Computed properties of Nb3N2O3 (Cmc21)

Nb3N2O3 was derived from Ti3N2O3 (Cmc21) by replacing Ti by Nb.

Quantum ESPRESSO relaxed the cell in PBEsol, with GBRV 1.5 ultrasoft PBEsol pseudopotentials, cutoffs of 45 Ry for the orbitals and 360 Ry for the density, and Gaussian smearing of 0.1 eV. A copy was also relaxed with the machine-learned potential MACE-MPA-0.

Computing times, on virtual CPUs of a shared server
Method | k-points | One run
PBEsol (Quantum ESPRESSO) | 9×9×3 | 3.2 min on 16 CPUs
SCAN (VASP) | 9×9×3 | not given
MACE-MPA-0 | n/a | under 1 s on 1 CPU
One run is the wall time to compute the 16-atom cell from scratch, at fixed geometry with those k-points, plus any analysis of its bands, orbitals and charges, which differs between methods.

The density of states is a broadened average over interpolated bands, and can be 20% or more from the value at the Fermi level itself.

Property | PBEsol | MACE-MPA-0
Formation energy (eV/atom) | −1.848 | −1.803
Volume per atom (Å³) | 12.87 | 12.97
Bulk modulus (GPa) | n/a | 138
Density of states within 0.4 eV of E_F (states/eV per atom) | 0.27 | n/a

It has no band gap in PBEsol, and the states at the Fermi level are mainly Nb d.

At 0 K, MACE-MPA-0 finds no imaginary vibration in a supercell of 64 atoms.

Orthorhombic, Cmc21 (No. 36), with a = 3.787 Å, b = 10.283 Å, c = 10.578 Å
N 4a (0, 0.0346, 0.1385), 4a (0, 0.3124, 0.4240)
O 4a (0, 0.0483, 0.3776), 4a (0, 0.3262, 0.0792), 4a (0, 0.7479, 0.2284)
Nb 4a (0, 0.1265, 0.5450), 4a (0, 0.1322, 0.9677), 4a (0, 0.1873, 0.2396)